Relaxed structures: CdHgTe2

One point defect at a time was put into CdHgTe2: Te vacancy (next to 3 Cd and 1 Hg); H interstitial. The perfect cell has 36 atoms. Its lattice was held, and the atoms relaxed.

A neutral H interstitial in CdHgTe2 (P3m1), 36-atom cell, relaxed in PBEsol (VASP):
37
Lattice="0 -7.9621 7.5347 6.8954 3.9811 7.5347 -6.8954 3.9811 7.5347" pbc="T T T"
Hg -2.144 1.34 3.735
Hg 0.016 -2.71 3.783
Hg 2.227 1.101 3.927
Te 0.039 -2.687 6.604
Te -2.251 1.285 6.576
Te 2.332 1.29 6.691
Cd -2.253 -1.355 7.535
Cd -4.52 2.629 7.518
Cd 0.005 2.621 7.549
Cd 0.043 -5.325 7.561
Cd 2.318 -1.377 7.587
Cd 4.657 2.619 7.556
Te -4.562 2.559 10.341
Te 0.134 -5.283 10.375
Te -2.253 -1.356 10.357
Te 2.298 -1.322 10.398
Te 0.024 2.607 10.361
Te 4.651 2.646 10.372
Hg -4.545 -2.68 11.298
Hg -2.253 1.282 11.324
Hg 2.342 1.335 11.292
Hg 0.019 -2.651 11.386
Hg 4.634 -2.521 11.396
Hg 0.297 5.201 11.412
Te -4.597 -2.699 14.109
Te -2.277 1.329 14.132
Te 2.35 1.304 14.125
Te 0.019 -2.67 14.203
Te 4.641 -2.684 14.184
Te 0.064 5.26 14.216
Cd -2.314 -1.338 14.976
Cd 2.338 -1.336 15.067
Cd 0.047 2.587 15.066
Te -2.803 -1.093 17.762
Te 2.446 -1.337 17.88
Te 0.048 2.607 17.884
H -1.216 -1.838 18.223
